Computed properties of Fe2Pt4Pd3 (C2/m)

The starting structure is a calculated one from the Alexandria database (agm005630404).

PBEsol: plane-wave DFT (Quantum ESPRESSO), gave the structure
SevenNet-0: machine-learned potential, relaxed for itself
r2SCAN: meta-GGA DFT (VASP), at the PBEsol geometry
EV93: DFT with a GGA for band gaps (VASP), at the PBEsol geometry

Computing times, on virtual CPUs of a shared Intel Xeon server
Method | k-points | One run
PBEsol (Quantum ESPRESSO) | 10×10×4 | 8.3 min on 16 CPUs
EV93 (VASP) | 10×10×4 | not given
r2SCAN (VASP) | 10×10×4 | not given
SevenNet-0 | n/a | under 1 s on 1 CPU
PBEsol+DMFT (w2dynamics) | 10×10×4 | not given
One run is the wall time to compute the 9-atom cell from scratch, at fixed geometry with those k-points, plus any analysis of its bands, orbitals and charges, which differs between methods. DMFT's k-points and times are for primitive cells, which can have fewer atoms, and one run covers its bands and all the iterations of its loop.

EV93 is Engel and Vosko's GGA, whose exchange was fitted to atoms' potentials and not to energies. The density of states is a broadened average over interpolated bands, and can be 20% or more from the value at the Fermi level itself. The spins were started parallel, and another order may lie lower.

The crystal is monoclinic (C2/m). Its primitive cell in fractional coordinates:
a, b, c = 4.711, 4.711, 8.135 Å; α, β, γ = 106.68°, 106.68°, 48.33°
Fe 0.3325 0.3325 0.7785
Fe 0.6675 0.6675 0.2215
Pd 0 0 0
Pd 0.3311 0.3311 0.4459
Pd 0.6689 0.6689 0.5541
Pt 0.0028 0.0028 0.6708
Pt 0.9972 0.9972 0.3292
Pt 0.333 0.333 0.1103
Pt 0.667 0.667 0.8897

At 0 K, SevenNet-0 finds no imaginary vibration in a supercell of 72 atoms.

Property | Method and value
Formation energy (eV/atom) | PBEsol gives −0.145, SevenNet-0 gives −0.117
Spin moment per atom (μB) | PBEsol gives 0.91, r2SCAN gives 0.97, EV93 gives 0.93
Volume per atom (Å³) | PBEsol gives 14.23, SevenNet-0 gives 14.72
Bulk modulus (GPa) | SevenNet-0 gives 184
Density of states at E_F (states/eV per atom) | PBEsol gives 0.94, r2SCAN gives 0.74, EV93 gives 0.85

It has no band gap in PBEsol, and the states at the Fermi level are mainly Pt d, Pd d and Fe d. The force field EAM disagrees on the bulk modulus, giving 259 GPa. Dynamical mean-field theory (PBEsol+DMFT in w2dynamics; U = 6.6 eV and J = 0.82 eV on Fe d; U = 5.1 eV and J = 0.7 eV on Pd d) describes the paramagnet at 600 K. Such results depend on U and J. The paramagnet is a bad metal, in which d electrons of Fe scatter too strongly to form quasiparticles, so it has no mass enhancement. It has unscreened d moments of up to 2.9 μB.